Crystal record: Nb3CoRh2 (C2/m)

This crystal was built from NbRh (P2/m) by replacing 33.3% of the Rh by Co in an ordered pattern.

Method
VASP relaxed the cell in r2SCAN, with PBE PAW potentials (Co, Nb_sv, Rh_pv), a 450 eV cutoff, Gaussian smearing of 0.1 eV. That geometry also served for GAM (VASP). A copy was also relaxed with PBEsol (VASP) and the machine-learned potential MACE-MPA-0.

Computing times, on virtual CPUs of a shared AMD EPYC server
Method | k-points | One run
r2SCAN (VASP) | 7×7×5 | not given
r2SCAN (GPAW) | 7×7×5 | 18 min on 8 CPUs
PBEsol (VASP) | 7×7×5 | not given
GAM (VASP) | 7×7×5 | not given
MACE-MPA-0 | n/a | under 1 s on 1 CPU
One run is the wall time to compute the 12-atom cell from scratch, at fixed geometry with those k-points, plus any analysis of its bands, orbitals and charges, which differs between methods.

The properties listed below are for a state with no moment on Co. GAM is a nonseparable gradient functional of the Minnesota family, made for molecules, including those with transition metals. The density of states is a broadened average over interpolated bands, and can be 20% or more from the value at the Fermi level itself.

Properties
Method | Formation energy (eV/atom) | Volume per atom (Å³) | Density of states within 0.4 eV of E_F (states/eV per atom)
r2SCAN | −0.257 | 15.14 | 0.96
PBEsol | −0.286 | 14.81 | 1.01
MACE-MPA-0 | −0.277 | 15.49 | n/a
GAM | n/a | n/a | 1.06

It has no band gap in r2SCAN, and the states at the Fermi level are mainly Nb d and Co d.

Stability
At 0 K, MACE-MPA-0 finds it unstable against strain. Its r2SCAN energy of mixing from NbRh and NbCo in the P2/m structure is +23 meV/atom.

Structure
data_Nb3CoRh2
_symmetry_space_group_name_H-M 'C2/m'
_symmetry_Int_Tables_number 12
_cell_length_a 9.6
_cell_length_b 5.597
_cell_length_c 7.394
_cell_angle_alpha 90
_cell_angle_beta 113.85
_cell_angle_gamma 90
loop_
_atom_site_label
_atom_site_fract_x
_atom_site_fract_y
_atom_site_fract_z
Nb1 0.25 0.25 0
Nb2 0.0527 0.2516 0.3452
Rh1 0 0 0
Rh2 0 0.5 0
Co1 0.2867 0 0.3255
Rh3 0.2122 0 0.6711